Relaxed structures: HfO2

Shear strain was applied to HfO2 between [010] and [001]. The strain is the decrease of the right angle between them, in hundredths of a radian. Only the atoms relaxed in the strained cells.

HfO2 (Pca21), +1.12% shear strain between [010] and [001], relaxed in HSE06:
{"group": "Pc", "cell": {"a": 5.034, "b": 5.245, "c": 5.061, "beta": 90.64}, "sites": [["Hf", "2a", 0.2328, 0.217, 0.4989], ["Hf", "2a", 0.7662, 0.2821, 0.9981], ["O", "2a", 0.0377, 0.4821, 0.2495], ["O", "2a", 0.4315, 0.116, 0.1417], ["O", "2a", 0.5691, 0.3849, 0.6403], ["O", "2a", 0.9627, 0.0186, 0.7489]]}

HfO2 (Pca21), +1.12% shear strain between [010] and [001], relaxed in PBEsol:
{"group": "Pc", "cell": {"a": 5.017, "b": 5.228, "c": 5.042, "beta": 90.64}, "sites": [["Hf", "2a", 0.2319, 0.2167, 0.5014], ["Hf", "2a", 0.767, 0.2825, 0.0003], ["O", "2a", 0.0406, 0.4843, 0.2495], ["O", "2a", 0.4286, 0.1184, 0.1393], ["O", "2a", 0.5719, 0.3825, 0.6377], ["O", "2a", 0.96, 0.0164, 0.7491]]}

HfO2 (Pca21), +1.12% shear strain between [010] and [001], relaxed in r2SCAN:
{"group": "Pc", "cell": {"a": 5.03, "b": 5.247, "c": 5.059, "beta": 90.64}, "sites": [["Hf", "2a", 0.2325, 0.2171, 0.5001], ["Hf", "2a", 0.7665, 0.2821, 0.9992], ["O", "2a", 0.0392, 0.4824, 0.25], ["O", "2a", 0.4303, 0.1175, 0.14], ["O", "2a", 0.5703, 0.3834, 0.6386], ["O", "2a", 0.9613, 0.0182, 0.7495]]}

HfO2 (Pca21), +2.25% shear strain between [010] and [001], relaxed in HSE06:
{"group": "Pc", "cell": {"a": 5.034, "b": 5.245, "c": 5.062, "beta": 91.29}, "sites": [["Hf", "2a", 0.2324, 0.2166, 0.4993], ["Hf", "2a", 0.7657, 0.2817, 0.9977], ["O", "2a", 0.0379, 0.4823, 0.2497], ["O", "2a", 0.4319, 0.1163, 0.1426], ["O", "2a", 0.5692, 0.3855, 0.6396], ["O", "2a", 0.9629, 0.019, 0.7485]]}

HfO2 (Pca21), +2.25% shear strain between [010] and [001], relaxed in PBEsol:
{"group": "Pc", "cell": {"a": 5.018, "b": 5.228, "c": 5.042, "beta": 91.29}, "sites": [["Hf", "2a", 0.2314, 0.2163, 0.502], ["Hf", "2a", 0.7664, 0.2821, 0.9999], ["O", "2a", 0.0408, 0.4845, 0.2497], ["O", "2a", 0.4291, 0.1187, 0.1402], ["O", "2a", 0.5721, 0.3832, 0.6369], ["O", "2a", 0.9602, 0.0168, 0.7488]]}

HfO2 (Pca21), +2.25% shear strain between [010] and [001], relaxed in r2SCAN:
{"group": "Pc", "cell": {"a": 5.031, "b": 5.247, "c": 5.06, "beta": 91.29}, "sites": [["Hf", "2a", 0.232, 0.2167, 0.5007], ["Hf", "2a", 0.7659, 0.2816, 0.9988], ["O", "2a", 0.0394, 0.4827, 0.2501], ["O", "2a", 0.4307, 0.1177, 0.1408], ["O", "2a", 0.5704, 0.384, 0.6379], ["O", "2a", 0.9616, 0.0186, 0.7491]]}

HfO2 (Pca21), +3.38% shear strain between [010] and [001], relaxed in HSE06:
{"group": "Pc", "cell": {"a": 5.035, "b": 5.245, "c": 5.062, "beta": 91.94}, "sites": [["Hf", "2a", 0.2319, 0.2162, 0.4998], ["Hf", "2a", 0.7652, 0.2812, 0.9973], ["O", "2a", 0.0381, 0.4824, 0.2498], ["O", "2a", 0.4324, 0.1164, 0.1435], ["O", "2a", 0.5692, 0.3862, 0.639], ["O", "2a", 0.9632, 0.0194, 0.748]]}

HfO2 (Pca21), +3.38% shear strain between [010] and [001], relaxed in PBEsol:
{"group": "Pc", "cell": {"a": 5.018, "b": 5.228, "c": 5.042, "beta": 91.94}, "sites": [["Hf", "2a", 0.2308, 0.216, 0.5026], ["Hf", "2a", 0.7658, 0.2816, 0.9994], ["O", "2a", 0.0411, 0.4847, 0.2497], ["O", "2a", 0.4296, 0.1189, 0.1411], ["O", "2a", 0.5722, 0.3839, 0.6362], ["O", "2a", 0.9605, 0.0173, 0.7484]]}

HfO2 (Pca21), +3.38% shear strain between [010] and [001], relaxed in r2SCAN:
{"group": "Pc", "cell": {"a": 5.031, "b": 5.247, "c": 5.06, "beta": 91.94}, "sites": [["Hf", "2a", 0.2315, 0.2163, 0.5012], ["Hf", "2a", 0.7654, 0.2812, 0.9983], ["O", "2a", 0.0397, 0.4828, 0.2501], ["O", "2a", 0.4312, 0.1179, 0.1417], ["O", "2a", 0.5705, 0.3848, 0.6373], ["O", "2a", 0.9619, 0.019, 0.7487]]}
